Relaxed structures: MgZn2S2Se

Films of MgZn2S2Se with (11-20) faces were cut to different thicknesses. Each has the bulk's composition, and bare surfaces. Indices refer to the conventional cell of the ordered crystal (P3m1). The in-plane lattice was held at the bulk's, and all atoms relaxed.

The (11-20) surface of MgZn2S2Se (P3m1), 3.9 Å film, relaxed in PBEsol (VASP):
12
Lattice="9.6424 0 0 0 6.7891 0 0 0 14.9598" pbc="T T F"
S 7.395 3.242 6.279
Se 4.323 6.355 6.373
S 0.934 1.311 6.602
Zn 9.451 3.195 7.123
Zn 3.035 1.387 7.327
Mg 6.201 1.483 7.42
Mg 6.201 4.878 7.54
Zn 3.035 4.782 7.633
Zn 9.451 6.589 7.837
S 0.934 4.706 8.358
Se 4.323 2.96 8.587
S 7.395 6.636 8.681

The (11-20) surface of MgZn2S2Se (P3m1), 5.9 Å film, relaxed in PBEsol (VASP):
18
Lattice="9.6424 0 0 0 6.7891 0 0 0 16.9196" pbc="T T F"
Se 3.92 5.664 6.288
S 7.399 3.406 6.365
S 0.772 1.182 6.473
Mg 6.395 5.524 6.74
Zn 2.964 0.948 6.895
Zn 9.554 3.214 6.957
Zn 0.115 0.136 8.46
S 7.408 0.08 8.46
Se 4.063 2.414 8.46
Mg 6.652 2.394 8.46
S 0.88 4.672 8.46
Zn 3.245 4.739 8.46
Zn 2.964 0.948 10.024
Zn 9.554 3.214 9.963
Mg 6.395 5.524 10.18
S 0.772 1.182 10.447
S 7.399 3.406 10.555
Se 3.92 5.664 10.632

The (11-20) surface of MgZn2S2Se (P3m1), 7.8 Å film, relaxed in PBEsol (VASP):
24
Lattice="9.6424 0 0 0 6.7891 0 0 0 18.8795" pbc="T T F"
Se 3.915 5.689 6.217
S 7.405 3.398 6.306
S 0.77 1.185 6.5
Mg 6.344 5.449 6.867
Zn 2.947 0.917 6.992
Zn 9.515 3.191 7.044
Mg 6.602 2.31 8.294
Zn 3.173 4.669 8.281
Zn 0.092 0.086 8.403
S 7.396 0.031 8.531
Se 4.032 2.385 8.529
S 0.845 4.635 8.517
S 7.396 3.425 10.348
S 0.845 1.24 10.362
Se 4.032 5.779 10.35
Zn 0.092 3.481 10.477
Zn 3.173 1.275 10.599
Mg 6.602 5.705 10.585
Zn 9.515 6.585 11.835
Zn 2.947 4.312 11.887
Mg 6.344 2.055 12.012
S 0.77 4.58 12.379
S 7.405 0.004 12.573
Se 3.915 2.294 12.662
